Relaxed structures: CsAuBr2Cl

Biaxial strain was applied to CsAuBr2Cl in the (100) plane. Positive strain is tensile. Indices refer to the conventional cell of the ordered crystal (Cm). On the tetragonal axes of the simpler crystal in which Cl and Br aren't told apart, (100) is of the type {112}. The atoms and the rest of the lattice relaxed, so that the only stress is the imposed one.

CsAuBr2Cl (Cm), -2% biaxial strain in the (100) plane, relaxed in PBEsol (GPAW):
{"group": "Cm", "cell": {"a": 10.758, "b": 10.523, "c": 7.545, "beta": 133.03}, "sites": [["Au", "2a", 0.0025, 0.5, 0.011], ["Au", "2a", 0.0029, 0, 0.9977], ["Br", "2a", 0.277, 0.5, 0.0061], ["Br", "2a", 0.2861, 0, 0.5653], ["Br", "4b", 0.0027, 0.2394, 0], ["Cl", "2a", 0.2079, 0.5, 0.4353], ["Cl", "2a", 0.216, 0, 0.9853], ["Cs", "4b", 0.0011, 0.25, 0.4997]]}

CsAuBr2Cl (Cm), -1% biaxial strain in the (100) plane, relaxed in PBEsol (GPAW):
{"group": "Cm", "cell": {"a": 10.726, "b": 10.631, "c": 7.622, "beta": 133.48}, "sites": [["Au", "2a", 0.003, 0.5, 0.0113], ["Au", "2a", 0.0033, 0, 0.9982], ["Br", "2a", 0.2745, 0.5, 0.0024], ["Br", "2a", 0.2848, 0, 0.5676], ["Br", "4b", 0.0023, 0.2368, 0.9993], ["Cl", "2a", 0.2102, 0.5, 0.4338], ["Cl", "2a", 0.2199, 0, 0.9914], ["Cs", "4b", 0.4999, 0.2497, 0.4982]]}

CsAuBr2Cl (Cm), +1% biaxial strain in the (100) plane, relaxed in PBEsol (GPAW):
{"group": "Cm", "cell": {"a": 10.675, "b": 10.845, "c": 7.634, "beta": 133.3}, "sites": [["Au", "2a", 0.0078, 0.5, 0.0116], ["Au", "2a", 0.4951, 0.5, 0.9988], ["Br", "2a", 0.2256, 0, 0.9949], ["Br", "2a", 0.291, 0, 0.5713], ["Br", "4b", 0.4964, 0.2684, 0.9979], ["Cl", "2a", 0.2147, 0.5, 0.4308], ["Cl", "2a", 0.2759, 0.5, 0.0037], ["Cs", "4b", 0.4986, 0.2511, 0.4966]]}

CsAuBr2Cl (Cm), +2% biaxial strain in the (100) plane, relaxed in PBEsol (GPAW):
{"group": "Cm", "cell": {"a": 10.659, "b": 10.953, "c": 7.567, "beta": 132.61}, "sites": [["Au", "2a", 0.0073, 0.5, 0.0116], ["Au", "2a", 0.4951, 0.5, 0.9991], ["Br", "2a", 0.2235, 0, 0.9895], ["Br", "2a", 0.2961, 0, 0.5729], ["Br", "4b", 0.4961, 0.271, 0.9969], ["Cl", "2a", 0.2085, 0.5, 0.4292], ["Cl", "2a", 0.2794, 0.5, 0.0124], ["Cs", "4b", 0.4989, 0.2515, 0.4957]]}

CsAuBr2Cl (Cm), +2% biaxial strain in the (100) plane, other dimensions held, relaxed in PBEsol (GPAW):
{"group": "Cm", "cell": {"a": 10.802, "b": 10.953, "c": 7.709, "beta": 133.41}, "sites": [["Au", "2a", 0.0067, 0.5, 0.0113], ["Au", "2a", 0.4955, 0.5, 0.999], ["Br", "2a", 0.223, 0, 0.9943], ["Br", "2a", 0.2931, 0, 0.5756], ["Br", "4b", 0.4967, 0.2706, 0.9981], ["Cl", "2a", 0.2116, 0.5, 0.426], ["Cl", "2a", 0.2794, 0.5, 0.0045], ["Cs", "4b", 0.4987, 0.2508, 0.4966]]}
